Relaxed structures: NiAuSn2

Films of NiAuSn2 were cut with (10-10) or (11-20) faces. Each has the bulk's composition, and bare surfaces. The in-plane lattice was held at the bulk's, and all atoms relaxed.

The (10-10) surface of NiAuSn2 (P-3m1), 10.8 Å film, relaxed in PBE (VASP):
12
Lattice="4.1709 0 0 0 5.3688 0 0 0 22.6322" pbc="T T F"
Sn 0 1.14 6.6
Au 2.085 2.746 7.726
Ni 2.085 0.059 7.778
Sn 0 4.24 8.859
Sn 2.085 1.143 10.129
Ni 0 0 11.316
Au 0 2.684 11.316
Sn 2.085 4.226 12.503
Sn 0 1.129 13.773
Au 2.085 2.623 14.906
Ni 2.085 5.31 14.854
Sn 0 4.229 16.032

The (11-20) surface of NiAuSn2 (P-3m1), 10.4 Å film, relaxed in PBE (VASP):
20
Lattice="5.3688 0 0 0 7.2242 0 0 0 21.3418" pbc="T T F"
Sn 4.269 1.267 6.46
Sn 1.1 5.957 6.46
Ni 0 3.612 6.646
Au 2.684 3.612 6.61
Au 2.684 0 8.476
Ni 0 0 8.56
Sn 1.116 2.378 8.596
Sn 4.253 4.846 8.596
Sn 4.195 1.174 10.671
Ni 0 3.612 10.671
Au 2.684 3.612 10.671
Sn 1.173 6.05 10.671
Sn 1.116 2.378 12.746
Sn 4.253 4.846 12.746
Ni 0 0 12.782
Au 2.684 0 12.866
Ni 0 3.612 14.696
Au 2.684 3.612 14.732
Sn 4.269 1.267 14.882
Sn 1.1 5.957 14.882
